Relaxed structures: W2Mo2GeSi7

Biaxial strain was applied to W2Mo2GeSi7 in the (001) plane. Positive strain is tensile. The atoms and the rest of the lattice relaxed, so that the only stress is the imposed one.

W2Mo2GeSi7 (P4mm), relaxed in PBE (VASP):
{"group": "P4mm", "cell": {"a": 3.239, "c": 15.851}, "sites": [["Ge", "1a", 0, 0, 0.3325], ["Mo", "1a", 0, 0, 0.5029], ["Mo", "1a", 0, 0, 0.9983], ["Si", "1a", 0, 0, 0.1637], ["Si", "1a", 0, 0, 0.6686], ["Si", "1a", 0, 0, 0.8329], ["Si", "1b", 0.5, 0.5, 0.0804], ["Si", "1b", 0.5, 0.5, 0.4222], ["Si", "1b", 0.5, 0.5, 0.5848], ["Si", "1b", 0.5, 0.5, 0.9172], ["W", "1b", 0.5, 0.5, 0.2458], ["W", "1b", 0.5, 0.5, 0.7505]]}

W2Mo2GeSi7 (P4mm), -2.4% biaxial strain in the (001) plane, relaxed in r2SCAN (VASP):
{"group": "P4mm", "cell": {"a": 3.146, "c": 15.874}, "sites": [["Ge", "1a", 0, 0, 0.3327], ["Mo", "1a", 0, 0, 0.5029], ["Mo", "1a", 0, 0, 0.9983], ["Si", "1a", 0, 0, 0.1636], ["Si", "1a", 0, 0, 0.6684], ["Si", "1a", 0, 0, 0.8331], ["Si", "1b", 0.5, 0.5, 0.0807], ["Si", "1b", 0.5, 0.5, 0.4221], ["Si", "1b", 0.5, 0.5, 0.585], ["Si", "1b", 0.5, 0.5, 0.9169], ["W", "1b", 0.5, 0.5, 0.2458], ["W", "1b", 0.5, 0.5, 0.7504]]}

W2Mo2GeSi7 (P4mm), -2.4% biaxial strain in the (001) plane, relaxed in PBE (VASP):
{"group": "P4mm", "cell": {"a": 3.161, "c": 16.02}, "sites": [["Ge", "1a", 0, 0, 0.3329], ["Mo", "1a", 0, 0, 0.5032], ["Mo", "1a", 0, 0, 0.9982], ["Si", "1a", 0, 0, 0.1632], ["Si", "1a", 0, 0, 0.6682], ["Si", "1a", 0, 0, 0.8335], ["Si", "1b", 0.5, 0.5, 0.0806], ["Si", "1b", 0.5, 0.5, 0.4225], ["Si", "1b", 0.5, 0.5, 0.5852], ["Si", "1b", 0.5, 0.5, 0.9169], ["W", "1b", 0.5, 0.5, 0.2453], ["W", "1b", 0.5, 0.5, 0.7505]]}

W2Mo2GeSi7 (P4mm), -1.2% biaxial strain in the (001) plane, relaxed in r2SCAN (VASP):
{"group": "P4mm", "cell": {"a": 3.185, "c": 15.791}, "sites": [["Ge", "1a", 0, 0, 0.3325], ["Mo", "1a", 0, 0, 0.5028], ["Mo", "1a", 0, 0, 0.9984], ["Si", "1a", 0, 0, 0.1639], ["Si", "1a", 0, 0, 0.6687], ["Si", "1a", 0, 0, 0.8328], ["Si", "1b", 0.5, 0.5, 0.0806], ["Si", "1b", 0.5, 0.5, 0.422], ["Si", "1b", 0.5, 0.5, 0.5849], ["Si", "1b", 0.5, 0.5, 0.9171], ["W", "1b", 0.5, 0.5, 0.246], ["W", "1b", 0.5, 0.5, 0.7504]]}

W2Mo2GeSi7 (P4mm), -1.2% biaxial strain in the (001) plane, relaxed in PBE (VASP):
{"group": "P4mm", "cell": {"a": 3.2, "c": 15.929}, "sites": [["Ge", "1a", 0, 0, 0.3327], ["Mo", "1a", 0, 0, 0.503], ["Mo", "1a", 0, 0, 0.9983], ["Si", "1a", 0, 0, 0.1635], ["Si", "1a", 0, 0, 0.6684], ["Si", "1a", 0, 0, 0.8332], ["Si", "1b", 0.5, 0.5, 0.0805], ["Si", "1b", 0.5, 0.5, 0.4224], ["Si", "1b", 0.5, 0.5, 0.585], ["Si", "1b", 0.5, 0.5, 0.917], ["W", "1b", 0.5, 0.5, 0.2456], ["W", "1b", 0.5, 0.5, 0.7505]]}

W2Mo2GeSi7 (P4mm), +1.2% biaxial strain in the (001) plane, relaxed in r2SCAN (VASP):
{"group": "P4mm", "cell": {"a": 3.262, "c": 15.657}, "sites": [["Ge", "1a", 0, 0, 0.332], ["Mo", "1a", 0, 0, 0.5026], ["Mo", "1a", 0, 0, 0.9985], ["Si", "1a", 0, 0, 0.1645], ["Si", "1a", 0, 0, 0.6689], ["Si", "1a", 0, 0, 0.8325], ["Si", "1b", 0.5, 0.5, 0.0806], ["Si", "1b", 0.5, 0.5, 0.4217], ["Si", "1b", 0.5, 0.5, 0.5845], ["Si", "1b", 0.5, 0.5, 0.9174], ["W", "1b", 0.5, 0.5, 0.2465], ["W", "1b", 0.5, 0.5, 0.7504]]}

W2Mo2GeSi7 (P4mm), +1.2% biaxial strain in the (001) plane, relaxed in PBE (VASP):
{"group": "P4mm", "cell": {"a": 3.277, "c": 15.783}, "sites": [["Ge", "1a", 0, 0, 0.3323], ["Mo", "1a", 0, 0, 0.5028], ["Mo", "1a", 0, 0, 0.9984], ["Si", "1a", 0, 0, 0.164], ["Si", "1a", 0, 0, 0.6687], ["Si", "1a", 0, 0, 0.8327], ["Si", "1b", 0.5, 0.5, 0.0804], ["Si", "1b", 0.5, 0.5, 0.4221], ["Si", "1b", 0.5, 0.5, 0.5847], ["Si", "1b", 0.5, 0.5, 0.9173], ["W", "1b", 0.5, 0.5, 0.2461], ["W", "1b", 0.5, 0.5, 0.7505]]}

W2Mo2GeSi7 (P4mm), +2.4% biaxial strain in the (001) plane, relaxed in r2SCAN (VASP):
{"group": "P4mm", "cell": {"a": 3.301, "c": 15.601}, "sites": [["Ge", "1a", 0, 0, 0.3318], ["Mo", "1a", 0, 0, 0.5026], ["Mo", "1a", 0, 0, 0.9986], ["Si", "1a", 0, 0, 0.1647], ["Si", "1a", 0, 0, 0.6689], ["Si", "1a", 0, 0, 0.8323], ["Si", "1b", 0.5, 0.5, 0.0806], ["Si", "1b", 0.5, 0.5, 0.4216], ["Si", "1b", 0.5, 0.5, 0.5843], ["Si", "1b", 0.5, 0.5, 0.9175], ["W", "1b", 0.5, 0.5, 0.2466], ["W", "1b", 0.5, 0.5, 0.7504]]}

W2Mo2GeSi7 (P4mm), +2.4% biaxial strain in the (001) plane, relaxed in PBE (VASP):
{"group": "P4mm", "cell": {"a": 3.316, "c": 15.723}, "sites": [["Ge", "1a", 0, 0, 0.3321], ["Mo", "1a", 0, 0, 0.5028], ["Mo", "1a", 0, 0, 0.9985], ["Si", "1a", 0, 0, 0.1642], ["Si", "1a", 0, 0, 0.6688], ["Si", "1a", 0, 0, 0.8326], ["Si", "1b", 0.5, 0.5, 0.0804], ["Si", "1b", 0.5, 0.5, 0.4219], ["Si", "1b", 0.5, 0.5, 0.5845], ["Si", "1b", 0.5, 0.5, 0.9175], ["W", "1b", 0.5, 0.5, 0.2463], ["W", "1b", 0.5, 0.5, 0.7504]]}

W2Mo2GeSi7 (P4mm), +2.4% biaxial strain in the (001) plane, other dimensions held, relaxed in r2SCAN (VASP):
{"group": "P4mm", "cell": {"a": 3.301, "c": 15.72}, "sites": [["Ge", "1a", 0, 0, 0.3316], ["Mo", "1a", 0, 0, 0.5027], ["Mo", "1a", 0, 0, 0.9985], ["Si", "1a", 0, 0, 0.1647], ["Si", "1a", 0, 0, 0.6691], ["Si", "1a", 0, 0, 0.8322], ["Si", "1b", 0.5, 0.5, 0.0804], ["Si", "1b", 0.5, 0.5, 0.4219], ["Si", "1b", 0.5, 0.5, 0.5844], ["Si", "1b", 0.5, 0.5, 0.9176], ["W", "1b", 0.5, 0.5, 0.2464], ["W", "1b", 0.5, 0.5, 0.7504]]}

W2Mo2GeSi7 (P4mm), +2.4% biaxial strain in the (001) plane, other dimensions held, relaxed in PBE (VASP):
{"group": "P4mm", "cell": {"a": 3.316, "c": 15.851}, "sites": [["Ge", "1a", 0, 0, 0.332], ["Mo", "1a", 0, 0, 0.5029], ["Mo", "1a", 0, 0, 0.9984], ["Si", "1a", 0, 0, 0.1642], ["Si", "1a", 0, 0, 0.669], ["Si", "1a", 0, 0, 0.8325], ["Si", "1b", 0.5, 0.5, 0.0803], ["Si", "1b", 0.5, 0.5, 0.4223], ["Si", "1b", 0.5, 0.5, 0.5846], ["Si", "1b", 0.5, 0.5, 0.9175], ["W", "1b", 0.5, 0.5, 0.246], ["W", "1b", 0.5, 0.5, 0.7505]]}
